Relaxed structures: Ca5MgSe6

In Ca5MgSe6, every Ca atom was replaced by Mn, Zn or Cd. Each began in the structure of Ca5MgSe6, and the atoms and the lattice relaxed within its symmetry.

Ca5MgSe6 (P-62m), relaxed in SG4 (VASP):
{"group": "P-62m", "cell": {"a": 8.474, "c": 5.782}, "sites": [["Ca", "2d", "1/3", "2/3", 0.5], ["Ca", "3f", 0, 0.3278, 0], ["Mg", "1b", 0, 0, 0.5], ["Se", "1a", 0, 0, 0], ["Se", "2c", "1/3", "2/3", 0], ["Se", "3g", 0, 0.3137, 0.5]]}

Ca5MgSe6 (P-62m), relaxed in vdW-DF-cx (SIESTA):
{"group": "P-62m", "cell": {"a": 8.513, "c": 5.832}, "sites": [["Ca", "2d", "1/3", "2/3", 0.5], ["Ca", "3f", 0, 0.3282, 0], ["Mg", "1b", 0, 0, 0.5], ["Se", "1a", 0, 0, 0], ["Se", "2c", "1/3", "2/3", 0], ["Se", "3g", 0, 0.3158, 0.5]]}

MgMn5Se6 (P-62m), spin-polarized, relaxed in PBEsol (GPAW):
{"group": "P-62m", "cell": {"a": 7.677, "c": 5.383}, "sites": [["Mg", "1b", 0, 0, 0.5], ["Mn", "2d", "1/3", "2/3", 0.5], ["Mn", "3f", 0, 0.3348, 0], ["Se", "1a", 0, 0, 0], ["Se", "2c", "1/3", "2/3", 0], ["Se", "3g", 0, 0.3401, 0.5]]}

MgMn5Se6 (P-62m), spin-polarized, relaxed in vdW-DF-cx (SIESTA):
{"group": "P-62m", "cell": {"a": 7.743, "c": 5.547}, "sites": [["Mg", "1a", 0, 0, 0], ["Mn", "2c", "1/3", "2/3", 0], ["Mn", "3g", 0, 0.6662, 0.5], ["Se", "1b", 0, 0, 0.5], ["Se", "2d", "1/3", "2/3", 0.5], ["Se", "3f", 0, 0.6617, 0]]}

MgZn5Se6 (P-62m), unstable to distortion according to a learned potential, relaxed in SG4 (VASP):
{"group": "P-62m", "cell": {"a": 7.342, "c": 5.742}, "sites": [["Mg", "1a", 0, 0, 0], ["Se", "1b", 0, 0, 0.5], ["Se", "2d", "1/3", "2/3", 0.5], ["Se", "3f", 0, 0.6544, 0], ["Zn", "2c", "1/3", "2/3", 0], ["Zn", "3g", 0, 0.6645, 0.5]]}

MgZn5Se6 (P-62m), unstable to distortion according to a learned potential, relaxed in vdW-DF-cx (SIESTA):
{"group": "P-62m", "cell": {"a": 7.494, "c": 5.705}, "sites": [["Mg", "1a", 0, 0, 0], ["Se", "1b", 0, 0, 0.5], ["Se", "2d", "1/3", "2/3", 0.5], ["Se", "3f", 0, 0.3444, 0], ["Zn", "2c", "1/3", "2/3", 0], ["Zn", "3g", 0, 0.3356, 0.5]]}

MgCd5Se6 (P-62m), unstable to distortion according to a learned potential, relaxed in HSE06 (VASP):
{"group": "P-62m", "cell": {"a": 7.938, "c": 5.988}, "sites": [["Cd", "2d", "1/3", "2/3", 0.5], ["Cd", "3f", 0, 0.6672, 0], ["Mg", "1b", 0, 0, 0.5], ["Se", "1a", 0, 0, 0], ["Se", "2c", "1/3", "2/3", 0], ["Se", "3g", 0, 0.6735, 0.5]]}

MgCd5Se6 (P-62m), unstable to distortion according to a learned potential, relaxed in PBEsol (GPAW):
{"group": "P-62m", "cell": {"a": 7.893, "c": 5.853}, "sites": [["Cd", "2d", "1/3", "2/3", 0.5], ["Cd", "3f", 0, 0.3331, 0], ["Mg", "1b", 0, 0, 0.5], ["Se", "1a", 0, 0, 0], ["Se", "2c", "1/3", "2/3", 0], ["Se", "3g", 0, 0.3292, 0.5]]}

MgCd5Se6 (P-62m), unstable to distortion according to a learned potential, relaxed in r2SCAN (VASP):
{"group": "P-62m", "cell": {"a": 7.951, "c": 5.955}, "sites": [["Cd", "2d", "1/3", "2/3", 0.5], ["Cd", "3f", 0, 0.3329, 0], ["Mg", "1b", 0, 0, 0.5], ["Se", "1a", 0, 0, 0], ["Se", "2c", "1/3", "2/3", 0], ["Se", "3g", 0, 0.3263, 0.5]]}

MgCd5Se6 (P-62m), unstable to distortion according to a learned potential, relaxed in vdW-DF-cx (SIESTA):
{"group": "P-62m", "cell": {"a": 7.991, "c": 5.871}, "sites": [["Cd", "2c", "1/3", "2/3", 0], ["Cd", "3g", 0, 0.6668, 0.5], ["Mg", "1a", 0, 0, 0], ["Se", "1b", 0, 0, 0.5], ["Se", "2d", "1/3", "2/3", 0.5], ["Se", "3f", 0, 0.6711, 0]]}

MgCd5Se6 (P-62m), held on the lattice of Ca5MgSe6, relaxed in HSE06 (VASP):
{"group": "P-62m", "cell": {"a": 8.541, "c": 5.853}, "sites": [["Cd", "2d", "1/3", "2/3", 0.5], ["Cd", "3f", 0, 0.3319, 0], ["Mg", "1b", 0, 0, 0.5], ["Se", "1a", 0, 0, 0], ["Se", "2c", "1/3", "2/3", 0], ["Se", "3g", 0, 0.3272, 0.5]]}

MgCd5Se6 (P-62m), held on the lattice of Ca5MgSe6, relaxed in PBEsol (GPAW):
{"group": "P-62m", "cell": {"a": 8.472, "c": 5.787}, "sites": [["Cd", "2d", "1/3", "2/3", 0.5], ["Cd", "3f", 0, 0.3329, 0], ["Mg", "1b", 0, 0, 0.5], ["Se", "1a", 0, 0, 0], ["Se", "2c", "1/3", "2/3", 0], ["Se", "3g", 0, 0.3311, 0.5]]}

MgCd5Se6 (P-62m), held on the lattice of Ca5MgSe6, relaxed in r2SCAN (VASP):
{"group": "P-62m", "cell": {"a": 8.531, "c": 5.854}, "sites": [["Cd", "2d", "1/3", "2/3", 0.5], ["Cd", "3f", 0, 0.332, 0], ["Mg", "1b", 0, 0, 0.5], ["Se", "1a", 0, 0, 0], ["Se", "2c", "1/3", "2/3", 0], ["Se", "3g", 0, 0.327, 0.5]]}

MgCd5Se6 (P-62m), held on the lattice of Ca5MgSe6, relaxed in vdW-DF-cx (SIESTA):
{"group": "P-62m", "cell": {"a": 8.512, "c": 5.832}, "sites": [["Cd", "2c", "1/3", "2/3", 0], ["Cd", "3g", 0, 0.6669, 0.5], ["Mg", "1a", 0, 0, 0], ["Se", "1b", 0, 0, 0.5], ["Se", "2d", "1/3", "2/3", 0.5], ["Se", "3f", 0, 0.6693, 0]]}
